Computed properties of La2Ge2S3OCl2 (Pm)

This crystal was derived from LaPbO2Cl (P21/m) by replacing 75% of the O by S in an ordered pattern, then replacing Pb by Ge.

How was it computed?
The geometry is from PBEsol (420 eV cutoff) under symmetry constraints. Values from the hybrid HSE06 and the machine-learned potential MACE-MPA-0 follow a separate relaxation.

Computing times, on virtual CPUs of a shared Intel Xeon server
Method | k-points | One run
PBEsol | 4×6×3 | 2.7 min on 1 CPU
HSE06 | 3×4×2 | 3.3 min on 2 CPUs
MACE-MPA-0 | n/a | under 1 s on 1 CPU
One run is the wall time to compute the 10-atom cell from scratch, at fixed geometry with those k-points, plus any analysis of its bands, orbitals and charges, which differs between methods. Semilocal runs correct the energies, forces and stresses of HSE06 for a coarse k-mesh, and a single run's time leaves them out.

The formation energy's elemental references include the S8 molecule. The HSE06 k-mesh is coarse, which can put its gap about 0.05 eV off.

Where are the atoms?
The crystal is monoclinic (Pm). Its primitive cell in POSCAR format:
La2Ge2S3OCl2
1.0
6.9774 0 -0.0816
0 3.9358 0
-2.6884 0 10.289
O S Cl La Ge
1 3 2 2 2
Direct
0.9755 0.75 0.075
0.895 0.25 0.832
0.0971 0.75 0.6376
0.0033 0.25 0.3629
0.5324 0.75 0.1576
0.4353 0.25 0.8757
0.1725 0.75 0.9356
0.8054 0.25 0.0837
0.2108 0.75 0.4402
0.8727 0.25 0.5996

What does the calculation predict?
Band gap (eV): PBEsol gives 0.96, HSE06 gives 1.73
Formation energy (eV/atom): PBEsol gives −1.640, HSE06 gives −1.724, MACE-MPA-0 gives −1.703
Volume per atom (Å³): PBEsol gives 28.17, HSE06 gives 29.18, MACE-MPA-0 gives 30.53
Bulk modulus (GPa): MACE-MPA-0 gives 22

In PBEsol the gap is indirect; the valence edge is mainly S p and Ge s; the conduction edge is mainly Ge p. r2SCAN in a DFT program has no result, as its relaxation didn't settle in 14 steps.

What is known of its stability?
At 0 K, PBEsol finds no imaginary vibration at the zone centre.